Relaxed structures: Y2PtGa8

One point defect at a time was put into Y2PtGa8: Pt vacancy; C interstitial. The perfect cell has 44 atoms. Its lattice was held, and the atoms relaxed.

Y2PtGa8 (P4/mmm), relaxed in r2SCAN:
{"group": "P4/mmm", "cell": {"a": 4.318, "c": 11.02}, "sites": [["Ga", "2e", 0, 0.5, 0.5], ["Ga", "2h", 0.5, 0.5, 0.3022], ["Ga", "4i", 0, 0.5, 0.1261], ["Pt", "1a", 0, 0, 0], ["Y", "2g", 0, 0, 0.3109]]}

Y2PtGa8 (P4/mmm), relaxed in PBEsol:
{"group": "P4/mmm", "cell": {"a": 4.289, "c": 10.934}, "sites": [["Ga", "2e", 0, 0.5, 0.5], ["Ga", "2h", 0.5, 0.5, 0.3059], ["Ga", "4i", 0, 0.5, 0.1276], ["Pt", "1a", 0, 0, 0], ["Y", "2g", 0, 0, 0.311]]}

A neutral Pt vacancy in Y2PtGa8 (P4/mmm), 44-atom cell, relaxed in r2SCAN:
{"group": "I4/mmm", "cell": {"a": 8.636, "c": 22.04}, "sites": [["Ga", "16m", 0.2498, 0.2498, 0.1506], ["Ga", "16n", 0, 0.2342, 0.0589], ["Ga", "16n", 0, 0.2509, 0.2493], ["Ga", "16n", 0, 0.2514, 0.437], ["Pt", "2b", 0, 0, 0.5], ["Pt", "4c", 0, 0.5, 0], ["Y", "4e", 0, 0, 0.1556], ["Y", "4e", 0, 0, 0.3441], ["Y", "8g", 0, 0.5, 0.1547]]}

A neutral Pt vacancy in Y2PtGa8 (P4/mmm), 44-atom cell, relaxed in PBEsol:
{"group": "I4/mmm", "cell": {"a": 8.578, "c": 21.868}, "sites": [["Ga", "16m", 0.25, 0.25, 0.3475], ["Ga", "16n", 0, 0.2341, 0.0595], ["Ga", "16n", 0, 0.2511, 0.2494], ["Ga", "16n", 0, 0.2514, 0.4363], ["Pt", "2b", 0, 0, 0.5], ["Pt", "4c", 0, 0.5, 0], ["Y", "4e", 0, 0, 0.1558], ["Y", "4e", 0, 0, 0.344], ["Y", "8g", 0, 0.5, 0.1548]]}

A neutral C interstitial in Y2PtGa8 (P4/mmm), 44-atom cell, relaxed in r2SCAN:
{"group": "I4/m", "cell": {"a": 8.636, "c": 22.04}, "sites": [["C", "2b", 0, 0, 0.5], ["Ga", "8h", 0.0501, 0.7593, 0.5], ["Ga", "8h", 0.1013, 0.7612, 0], ["Ga", "16i", 0.0062, 0.251, 0.1851], ["Ga", "16i", 0.0108, 0.2534, 0.3104], ["Ga", "16i", 0.2479, 0.7486, 0.3949], ["Pt", "4d", 0, 0.5, 0.25], ["Pt", "4e", 0, 0, 0.2475], ["Y", "4e", 0, 0, 0.0924], ["Y", "4e", 0, 0, 0.3953], ["Y", "8g", 0, 0.5, 0.0903]]}

A neutral C interstitial in Y2PtGa8 (P4/mmm), 44-atom cell, relaxed in PBEsol:
{"group": "I4/m", "cell": {"a": 8.578, "c": 21.868}, "sites": [["C", "2a", 0, 0, 0], ["Ga", "8h", 0.049, 0.7572, 0], ["Ga", "8h", 0.0798, 0.7586, 0.5], ["Ga", "16i", 0.0065, 0.251, 0.3151], ["Ga", "16i", 0.0099, 0.253, 0.1888], ["Ga", "16i", 0.2485, 0.7489, 0.103], ["Pt", "4d", 0, 0.5, 0.25], ["Pt", "4e", 0, 0, 0.2522], ["Y", "4e", 0, 0, 0.1042], ["Y", "4e", 0, 0, 0.4067], ["Y", "8g", 0, 0.5, 0.0911]]}
